Relaxed structures: CaGe2

In CaGe2, one Ge atom in 16 (site 2 of 2) was replaced by Zn or In. All runs used one cell of 24 atoms, in which the atoms and the lattice relaxed.

CaGe2 (P63mc), relaxed in PBEsol (GPAW):
{"group": "P6_3mc", "cell": {"a": 3.988, "c": 10.073}, "sites": [["Ca", "2b", "1/3", "2/3", 0.2077], ["Ge", "2a", 0, 0, 0.001], ["Ge", "2b", "1/3", "2/3", 0.8943]]}

Zn substituting for Ge (site 2 of 2) in CaGe2 (P63mc), 1 in 16, relaxed in PBEsol (GPAW):
{"group": "P3m1", "cell": {"a": 8.042, "c": 9.929}, "sites": [["Ca", "1b", "1/3", "2/3", 0.7944], ["Ca", "1c", "2/3", "1/3", 0.2804], ["Ca", "3d", 0.1667, 0.3334, 0.2883], ["Ca", "3d", 0.337, 0.1685, 0.7933], ["Ge", "1a", 0, 0, 0.4976], ["Ge", "1b", "1/3", "2/3", 0.1049], ["Ge", "1c", "2/3", "1/3", 0.6038], ["Ge", "3d", 0.0001, 0.5, 0.4985], ["Ge", "3d", 0.166, 0.332, 0.6068], ["Ge", "3d", 0.3273, 0.1636, 0.1006], ["Ge", "3d", 0.5026, 0.0052, 0.0039], ["Zn", "1a", 0, 0, 0.0205]]}

In substituting for Ge (site 2 of 2) in CaGe2 (P63mc), 1 in 16, relaxed in PBEsol (GPAW):
{"group": "P3m1", "cell": {"a": 8.071, "c": 9.997}, "sites": [["Ca", "1b", "1/3", "2/3", 0.7945], ["Ca", "1c", "2/3", "1/3", 0.2911], ["Ca", "3d", 0.1657, 0.3314, 0.288], ["Ca", "3d", 0.3384, 0.1692, 0.7902], ["Ge", "1a", 0, 0, 0.5002], ["Ge", "1b", "1/3", "2/3", 0.1048], ["Ge", "1c", "2/3", "1/3", 0.6027], ["Ge", "3d", 0.0015, 0.5008, 0.4982], ["Ge", "3d", 0.1671, 0.3341, 0.6058], ["Ge", "3d", 0.3399, 0.1699, 0.1096], ["Ge", "3d", 0.5027, 0.0055, 0.0041], ["In", "1a", 0, 0, 0.9956]]}
